Relaxed structures: MgY2Pd3

In MgY2Pd3, every Mg atom was replaced by Zn or In. Each began in the structure of MgY2Pd3, and the atoms and the lattice relaxed within its symmetry.

MgY2Pd3 (P4/mmm), relaxed in PBEsol (our DFT code) (doubtful: the k-mesh, or the interpolation on it, may be too coarse):
{"group": "P4/mmm", "cell": {"a": 3.383, "c": 10.025}, "sites": [["Mg", "1a", 0, 0, 0], ["Pd", "1d", 0.5, 0.5, 0.5], ["Pd", "2h", 0.5, 0.5, 0.1473], ["Y", "2g", 0, 0, 0.3227]]}

MgY2Pd3 (P4/mmm), relaxed in LDA (VASP) (doubtful: the k-mesh, or the interpolation on it, may be too coarse):
{"group": "P4/mmm", "cell": {"a": 3.347, "c": 9.927}, "sites": [["Mg", "1a", 0, 0, 0], ["Pd", "1d", 0.5, 0.5, 0.5], ["Pd", "2h", 0.5, 0.5, 0.1467], ["Y", "2g", 0, 0, 0.3224]]}

MgY2Pd3 (P4/mmm), relaxed in r2SCAN+SOC (our DFT code) (doubtful: the k-mesh, or the interpolation on it, may be too coarse):
{"group": "P4/mmm", "cell": {"a": 3.412, "c": 10.118}, "sites": [["Mg", "1a", 0, 0, 0], ["Pd", "1d", 0.5, 0.5, 0.5], ["Pd", "2h", 0.5, 0.5, 0.1459], ["Y", "2g", 0, 0, 0.3226]]}

MgY2Pd3 (P4/mmm), relaxed in OFR2 (VASP) (doubtful: the k-mesh, or the interpolation on it, may be too coarse):
{"group": "P4/mmm", "cell": {"a": 3.389, "c": 10.027}, "sites": [["Mg", "1a", 0, 0, 0], ["Pd", "1d", 0.5, 0.5, 0.5], ["Pd", "2h", 0.5, 0.5, 0.1461], ["Y", "2g", 0, 0, 0.3224]]}

MgY2Pd3 (P4/mmm), relaxed in HSE06 (our DFT code) (doubtful: the k-mesh, or the interpolation on it, may be too coarse):
{"group": "P4/mmm", "cell": {"a": 3.438, "c": 10.06}, "sites": [["Mg", "1a", 0, 0, 0], ["Pd", "1d", 0.5, 0.5, 0.5], ["Pd", "2h", 0.5, 0.5, 0.1464], ["Y", "2g", 0, 0, 0.3234]]}

ZnY2Pd3 (P4/mmm), relaxed in PBEsol (our DFT code) (doubtful: the k-mesh, or the interpolation on it, may be too coarse):
{"group": "P4/mmm", "cell": {"a": 3.398, "c": 9.575}, "sites": [["Pd", "1d", 0.5, 0.5, 0.5], ["Pd", "2h", 0.5, 0.5, 0.1401], ["Y", "2g", 0, 0, 0.3172], ["Zn", "1a", 0, 0, 0]]}

ZnY2Pd3 (P4/mmm), relaxed in LDA (VASP) (doubtful: the k-mesh, or the interpolation on it, may be too coarse):
{"group": "P4/mmm", "cell": {"a": 3.364, "c": 9.481}, "sites": [["Pd", "1d", 0.5, 0.5, 0.5], ["Pd", "2h", 0.5, 0.5, 0.14], ["Y", "2g", 0, 0, 0.3171], ["Zn", "1a", 0, 0, 0]]}

ZnY2Pd3 (P4/mmm), relaxed in r2SCAN+SOC (our DFT code) (doubtful: the k-mesh, or the interpolation on it, may be too coarse):
{"group": "P4/mmm", "cell": {"a": 3.435, "c": 9.642}, "sites": [["Pd", "1d", 0.5, 0.5, 0.5], ["Pd", "2h", 0.5, 0.5, 0.1394], ["Y", "2g", 0, 0, 0.3172], ["Zn", "1a", 0, 0, 0]]}

ZnY2Pd3 (P4/mmm), relaxed in OFR2 (VASP) (doubtful: the k-mesh, or the interpolation on it, may be too coarse):
{"group": "P4/mmm", "cell": {"a": 3.41, "c": 9.571}, "sites": [["Pd", "1d", 0.5, 0.5, 0.5], ["Pd", "2h", 0.5, 0.5, 0.1398], ["Y", "2g", 0, 0, 0.3171], ["Zn", "1a", 0, 0, 0]]}

ZnY2Pd3 (P4/mmm), relaxed in HSE06 (our DFT code) (doubtful: the k-mesh, or the interpolation on it, may be too coarse):
{"group": "P4/mmm", "cell": {"a": 3.462, "c": 9.606}, "sites": [["Pd", "1d", 0.5, 0.5, 0.5], ["Pd", "2h", 0.5, 0.5, 0.1414], ["Y", "2g", 0, 0, 0.3191], ["Zn", "1a", 0, 0, 0]]}

InY2Pd3 (P4/mmm), relaxed in PBEsol (our DFT code) (doubtful: the k-mesh, or the interpolation on it, may be too coarse):
{"group": "P4/mmm", "cell": {"a": 3.427, "c": 10.014}, "sites": [["In", "1a", 0, 0, 0], ["Pd", "1d", 0.5, 0.5, 0.5], ["Pd", "2h", 0.5, 0.5, 0.1487], ["Y", "2g", 0, 0, 0.3251]]}

InY2Pd3 (P4/mmm), relaxed in LDA (VASP) (doubtful: the k-mesh, or the interpolation on it, may be too coarse):
{"group": "P4/mmm", "cell": {"a": 3.392, "c": 9.925}, "sites": [["In", "1a", 0, 0, 0], ["Pd", "1d", 0.5, 0.5, 0.5], ["Pd", "2h", 0.5, 0.5, 0.1485], ["Y", "2g", 0, 0, 0.3252]]}

InY2Pd3 (P4/mmm), relaxed in r2SCAN+SOC (our DFT code) (doubtful: the k-mesh, or the interpolation on it, may be too coarse):
{"group": "P4/mmm", "cell": {"a": 3.46, "c": 10.097}, "sites": [["In", "1a", 0, 0, 0], ["Pd", "1d", 0.5, 0.5, 0.5], ["Pd", "2h", 0.5, 0.5, 0.1478], ["Y", "2g", 0, 0, 0.3249]]}

InY2Pd3 (P4/mmm), relaxed in OFR2 (VASP) (doubtful: the k-mesh, or the interpolation on it, may be too coarse):
{"group": "P4/mmm", "cell": {"a": 3.437, "c": 10.017}, "sites": [["In", "1a", 0, 0, 0], ["Pd", "1d", 0.5, 0.5, 0.5], ["Pd", "2h", 0.5, 0.5, 0.1483], ["Y", "2g", 0, 0, 0.3249]]}

InY2Pd3 (P4/mmm), relaxed in HSE06 (our DFT code) (doubtful: the k-mesh, or the interpolation on it, may be too coarse):
{"group": "P4/mmm", "cell": {"a": 3.476, "c": 10.078}, "sites": [["In", "1a", 0, 0, 0], ["Pd", "1d", 0.5, 0.5, 0.5], ["Pd", "2h", 0.5, 0.5, 0.1486], ["Y", "2g", 0, 0, 0.3256]]}

ZnY2Pd3 (P4/mmm), held on the lattice of MgY2Pd3, relaxed in r2SCAN (our DFT code) (doubtful: the k-mesh, or the interpolation on it, may be too coarse):
{"group": "P4/mmm", "cell": {"a": 3.413, "c": 10.115}, "sites": [["Pd", "1d", 0.5, 0.5, 0.5], ["Pd", "2h", 0.5, 0.5, 0.1365], ["Y", "2g", 0, 0, 0.3159], ["Zn", "1a", 0, 0, 0]]}

ZnY2Pd3 (P4/mmm), held on the lattice of MgY2Pd3, relaxed in PBEsol (our DFT code) (doubtful: the k-mesh, or the interpolation on it, may be too coarse):
{"group": "P4/mmm", "cell": {"a": 3.383, "c": 10.025}, "sites": [["Pd", "1d", 0.5, 0.5, 0.5], ["Pd", "2h", 0.5, 0.5, 0.1372], ["Y", "2g", 0, 0, 0.316], ["Zn", "1a", 0, 0, 0]]}

ZnY2Pd3 (P4/mmm), held on the lattice of MgY2Pd3, relaxed in LDA (VASP) (doubtful: the k-mesh, or the interpolation on it, may be too coarse):
{"group": "P4/mmm", "cell": {"a": 3.347, "c": 9.927}, "sites": [["Pd", "1d", 0.5, 0.5, 0.5], ["Pd", "2h", 0.5, 0.5, 0.137], ["Y", "2g", 0, 0, 0.3159], ["Zn", "1a", 0, 0, 0]]}

ZnY2Pd3 (P4/mmm), held on the lattice of MgY2Pd3, relaxed in r2SCAN+SOC (our DFT code) (doubtful: the k-mesh, or the interpolation on it, may be too coarse):
{"group": "P4/mmm", "cell": {"a": 3.412, "c": 10.118}, "sites": [["Pd", "1d", 0.5, 0.5, 0.5], ["Pd", "2h", 0.5, 0.5, 0.1365], ["Y", "2g", 0, 0, 0.316], ["Zn", "1a", 0, 0, 0]]}

ZnY2Pd3 (P4/mmm), held on the lattice of MgY2Pd3, relaxed in OFR2 (VASP) (doubtful: the k-mesh, or the interpolation on it, may be too coarse):
{"group": "P4/mmm", "cell": {"a": 3.389, "c": 10.029}, "sites": [["Pd", "1d", 0.5, 0.5, 0.5], ["Pd", "2h", 0.5, 0.5, 0.1369], ["Y", "2g", 0, 0, 0.3158], ["Zn", "1a", 0, 0, 0]]}

ZnY2Pd3 (P4/mmm), held on the lattice of MgY2Pd3, relaxed in HSE06 (our DFT code) (doubtful: the k-mesh, or the interpolation on it, may be too coarse):
{"group": "P4/mmm", "cell": {"a": 3.438, "c": 10.062}, "sites": [["Pd", "1d", 0.5, 0.5, 0.5], ["Pd", "2h", 0.5, 0.5, 0.139], ["Y", "2g", 0, 0, 0.3183], ["Zn", "1a", 0, 0, 0]]}
